Relaxed structures: Cs2NpBr6

In Cs2NpBr6, one Br atom in 24 was replaced by S, Cl or Te. All runs used one cell of 36 atoms, in which the atoms and the lattice relaxed.

Cs2NpBr6 (Fm-3m), spin-polarized, not the ground state, relaxed in BEEF-vdW (VASP):
{"group": "Fm-3m", "cell": {"a": 11.524}, "sites": [["Br", "24e", 0, 0, 0.2425], ["Cs", "8c", 0.25, 0.25, 0.25], ["Np", "4a", 0, 0, 0]]}

S substituting for Br in Cs2NpBr6 (Fm-3m), 1 in 24, spin-polarized, not the ground state, relaxed in PBEsol (our DFT code) (doubtful: the cells may be in different spin or electronic states, so their differences needn't come from the stated change):
{"group": "P4mm", "cell": {"a": 10.942, "c": 10.961}, "sites": [["Br", "1a", 0, 0, 0.2508], ["Br", "1a", 0, 0, 0.7521], ["Br", "1b", 0.5, 0.5, 0.7574], ["Br", "2c", 0, 0.5, 0.251], ["Br", "2c", 0, 0.5, 0.7502], ["Br", "4e", 0, 0.2501, 0.0008], ["Br", "4e", 0, 0.2502, 0.5006], ["Br", "4f", 0.2506, 0.5, 0.5004], ["Br", "4f", 0.251, 0.5, 0.9995], ["Cs", "4d", 0.249, 0.249, 0.7505], ["Cs", "4d", 0.255, 0.255, 0.2497], ["Np", "1a", 0, 0, 0.0021], ["Np", "1b", 0.5, 0.5, 0.0057], ["Np", "2c", 0, 0.5, 0.5005], ["S", "1b", 0.5, 0.5, 0.222]]}

Cl substituting for Br in Cs2NpBr6 (Fm-3m), 1 in 24, spin-polarized, not the ground state, relaxed in PBEsol (our DFT code) (doubtful: the cells may be in different spin or electronic states, so their differences needn't come from the stated change):
{"group": "P4mm", "cell": {"a": 10.974, "c": 10.965}, "sites": [["Br", "1a", 0, 0, 0.2498], ["Br", "1a", 0, 0, 0.7506], ["Br", "1b", 0.5, 0.5, 0.7529], ["Br", "2c", 0, 0.5, 0.2503], ["Br", "2c", 0, 0.5, 0.7492], ["Br", "4e", 0, 0.2494, 0.0001], ["Br", "4e", 0, 0.2508, 0.5], ["Br", "4f", 0.2497, 0.5, 0.4988], ["Br", "4f", 0.2504, 0.5, 0.002], ["Cl", "1b", 0.5, 0.5, 0.2378], ["Cs", "4d", 0.2504, 0.2504, 0.7504], ["Cs", "4d", 0.251, 0.251, 0.2504], ["Np", "1a", 0, 0, 0.0002], ["Np", "1b", 0.5, 0.5, 0.0034], ["Np", "2c", 0, 0.5, 0.4997]]}

Cl substituting for Br in Cs2NpBr6 (Fm-3m), 1 in 24, spin-polarized, not the ground state, relaxed in r2SCAN (VASP):
{"group": "P4mm", "cell": {"a": 11.164, "c": 11.147}, "sites": [["Br", "1a", 0, 0, 0.2479], ["Br", "1a", 0, 0, 0.7525], ["Br", "1b", 0.5, 0.5, 0.7549], ["Br", "2c", 0, 0.5, 0.2521], ["Br", "2c", 0, 0.5, 0.7474], ["Br", "4e", 0, 0.2474, 0.0001], ["Br", "4e", 0, 0.2527, 0.5], ["Br", "4f", 0.2477, 0.5, 0.4987], ["Br", "4f", 0.2524, 0.5, 0.0024], ["Cl", "1b", 0.5, 0.5, 0.2361], ["Cs", "4d", 0.2504, 0.2504, 0.7505], ["Cs", "4d", 0.2511, 0.2511, 0.25], ["Np", "1a", 0, 0, 0.0002], ["Np", "1b", 0.5, 0.5, 0.0035], ["Np", "2c", 0, 0.5, 0.4996]]}
